Crystal record: HoVB4 (Pbam)

The starting structure is Materials Project mp-973524.

VASP relaxed the atoms and the lattice in PBE, with PBE PAW potentials (B, V_pv, Ho_3), a 520 eV cutoff, Gaussian smearing of 0.1 eV and 5×2×8 k-points along the computed cell's own vectors. The spins are collinear and spin–orbit coupling is left out, so no moment has an orbital part. An atom's moment is the part within a sphere round it, so the atoms' moments needn't add up to the cell's.

Computing times, on virtual CPUs of a shared Intel Xeon server
Method | k-points | Work | Runs | Total CPU time
PBE (VASP) | 5×2×8 | 1 cell of 24 atoms, relaxed | 4 | 2.3 h
A total includes any relaxation, mostly from another method's geometry, and further runs for band edges, spin states, other properties or references, whose cells and meshes can differ.

The 4f electrons of Ho are frozen in the core, as in Ho³⁺, so no computed moment includes theirs. By Hund's rules the free ion has 10 μB, from spin and orbit together, and a crystal's field can lower that. The PBE formation energy is against the pure elements, each relaxed by the same method, and has no fitted corrections. In a test on known compounds, such values lay typically 0.05 eV per atom from measured enthalpies, and over 0.18 in one case of ten. It doesn't show whether the crystal is stable against other compounds.

The crystal is orthorhombic, Pbam (No. 55), with a = 5.992 Å, b = 11.602 Å, c = 3.432 Å. These and the sites are of the conventional cell, and the computed one has 24 atoms.

Element | Site | Position | Spin moment in PBE, without the 4f electrons of Ho (μB)
B | 4g | 0.0231, 0.1924, 0 | 0.00
B | 4g | 0.2136, 0.3142, 0 | 0.00
B | 4g | 0.1353, 0.4675, 0 | 0.00
B | 4g | 0.1149, 0.0475, 0 | 0.00
V | 4h | 0.3725, 0.4169, 1/2 | 0.00
Ho | 4h | 0.3759, 0.1515, 1/2 | 0.00

Property | Method and value
Net spin moment of the 24-atom cell, without the 4f electrons of Ho | PBE gives 0.00 μB
Formation energy | PBE gives −0.722 eV/atom
Volume | PBE gives 9.94 Å³ per atom

In PBE the state given has no atom with a moment of 0.1 μB or more, and no gap or one of under 0.1 eV. Its spins started with sizes of 2.5 μB on V. The crystal was first relaxed from a start with parallel spins, and two other patterns of signs were then tried at that geometry. Both ended with much the same moments as the first. An order that wasn't tried may lie lower. The relaxation kept the symmetry of the atoms and their starting spins. Any distortions of under 0.02 Å were then averaged out.